Crystal record: Ru2CoNiSi4 (Cmmm)

The starting structure is that of CoSi (Pm-3m), with 1/2 of the Co replaced by Ru and 1/4 of the Co replaced by Ni in one ordered arrangement.

How was it computed?
Structure relaxed by r2SCAN in the program VASP. Relaxed separately: PBEsol (VASP) and the machine-learned potential SevenNet-0.

Computing times, on virtual CPUs of a shared Intel Xeon server
Method | k-points | One run
r2SCAN (VASP) | 8×8×9 | not given
r2SCAN (GPAW) | 8×8×9 | 4 min on 8 CPUs
PBEsol (VASP) | 8×8×9 | not given
TPSS (Quantum ESPRESSO) | 8×8×9 | not given
SevenNet-0 | n/a | under 1 s on 1 CPU
One run is the wall time to compute the 8-atom cell from scratch, at fixed geometry with those k-points, plus any analysis of its bands, orbitals and charges, which differs between methods.

A machine-learned potential finds that this structure, once disturbed, distorts and gains at least 12 meV per atom. The properties listed below are for a state with no moment on Co or Ni. The density of states is a broadened average over interpolated bands, and can be 20% or more from the value at the Fermi level itself. A review of the runs doubts the density of states, as the average over energy may be far from the value at the Fermi level itself, and can even change the other way.

Where are the atoms?
The crystal is orthorhombic (Cmmm). Its primitive cell in POSCAR format:
Ru2CoNiSi4
1.0
0 -2.8648 -4.0421
0 -2.8648 4.0421
-4.0409 0 0
Si Co Ni Ru
4 1 1 2
Direct
0.2447 0.2447 0
0.7553 0.7553 0
0.5 0 0.5
0 0.5 0.5
0.5 0.5 0.5
0 0 0.5
0.2565 0.7435 0
0.7435 0.2565 0

What does the calculation predict?
Property | r2SCAN | PBEsol | SevenNet-0
Formation energy (eV/atom) | −0.354 | −0.498 | −0.481
Volume per atom (Å³) | 11.70 | 11.68 | 12.04
Bulk modulus (GPa) | n/a | n/a | 179
Density of states at E_F (states/eV per atom) | 0.58 | 0.64 | n/a
Highest phonon at Γ (cm⁻¹) | n/a | 366 | 301

It has no band gap in r2SCAN, and the states at the Fermi level are mainly Ru d, Ni d and Co d.

What is known of its stability?
At 0 K, PBEsol finds no imaginary vibration at the zone centre, though SevenNet-0 finds it unstable, with imaginary vibration at the zone centre (down to 43i cm⁻¹).